Relaxed structures: Ga3AsSb2

Films of Ga3AsSb2 with (010) faces were cut to different thicknesses. Each has the bulk's composition, and bare surfaces. Indices refer to the conventional cell of the ordered crystal (Imm2). On the cubic axes of the simpler crystal in which As and Sb aren't told apart, (010) is of the type {110}. The in-plane lattice was held at the bulk's, and all atoms relaxed.

The (010) surface of Ga3AsSb2 (Imm2), 6.3 Å film, relaxed in r2SCAN (VASP):
6
Lattice="4.2311 0 0 -0.0001 5.9738 0 0 0 17.2005" pbc="T T F"
Sb 2.116 1.513 6.22
Ga 0 0.163 6.979
Ga 2.116 2.828 8.6
As 0 4.275 8.6
Ga 0 0.163 10.222
Sb 2.116 1.513 10.981

The (010) surface of Ga3AsSb2 (Imm2), 6.3 Å film, relaxed in PBEsol (VASP):
6
Lattice="4.2206 0 0 -0.0001 5.9552 0 0 0 17.2005" pbc="T T F"
Sb 2.11 1.516 6.219
Ga 0 0.17 6.995
Ga 2.11 2.801 8.6
As 0 4.25 8.6
Ga 0 0.17 10.206
Sb 2.11 1.516 10.981

The (010) surface of Ga3AsSb2 (Imm2), 12.7 Å film, relaxed in r2SCAN (VASP):
12
Lattice="4.2311 0 0 -0.0001 5.9738 0 0 0 23.5401" pbc="T T F"
Sb 2.116 1.559 6.234
Ga 0 0.285 7.099
Ga 2.116 2.994 8.498
As 0 4.366 8.619
Ga 0 5.808 10.639
Sb 2.116 1.416 10.656
Ga 2.116 2.821 12.901
Sb 0 4.403 12.884
As 2.116 1.379 14.921
Ga 0 0.007 15.042
Ga 2.116 3.272 16.441
Sb 0 4.546 17.306

The (010) surface of Ga3AsSb2 (Imm2), 12.7 Å film, relaxed in PBEsol (VASP):
12
Lattice="4.2206 0 0 -0.0001 5.9552 0 0 0 23.5401" pbc="T T F"
Sb 2.11 1.559 6.244
Ga 0 0.294 7.126
Ga 2.11 2.979 8.505
As 0 4.345 8.631
Ga 0 5.788 10.644
Sb 2.11 1.411 10.656
Ga 2.11 2.811 12.896
Sb 0 4.389 12.884
As 2.11 1.367 14.909
Ga 0 0.002 15.035
Ga 2.11 3.272 16.414
Sb 0 4.537 17.296

The (010) surface of Ga3AsSb2 (Imm2), 19.0 Å film, relaxed in r2SCAN (VASP):
18
Lattice="4.2311 0 0 -0.0001 5.9738 0 0 0 29.8797" pbc="T T F"
Sb 2.116 1.589 6.231
Ga 0 0.308 7.084
Ga 2.116 3.016 8.502
As 0 4.391 8.608
Ga 0 5.844 10.617
Sb 2.116 1.45 10.669
Ga 2.116 2.858 12.923
Sb 0 4.425 12.851
Ga 0 0.081 14.94
As 2.116 1.439 14.94
Ga 2.116 2.858 16.957
Sb 0 4.425 17.029
Sb 2.116 1.45 19.21
Ga 0 5.844 19.262
As 0 4.391 21.272
Ga 2.116 3.016 21.378
Ga 0 0.308 22.795
Sb 2.116 1.589 23.648

The (010) surface of Ga3AsSb2 (Imm2), 19.0 Å film, relaxed in PBEsol (VASP):
18
Lattice="4.2206 0 0 -0.0001 5.9552 0 0 0 29.8797" pbc="T T F"
Sb 2.11 1.591 6.254
Ga 0 0.32 7.125
Ga 2.11 3.001 8.522
As 0 4.368 8.627
Ga 0 5.825 10.627
Sb 2.11 1.444 10.682
Ga 2.11 2.849 12.927
Sb 0 4.411 12.857
Ga 0 0.082 14.94
As 2.11 1.432 14.94
Ga 2.11 2.849 16.952
Sb 0 4.411 17.023
Sb 2.11 1.444 19.198
Ga 0 5.825 19.253
As 0 4.368 21.253
Ga 2.11 3.001 21.357
Ga 0 0.32 22.755
Sb 2.11 1.591 23.626
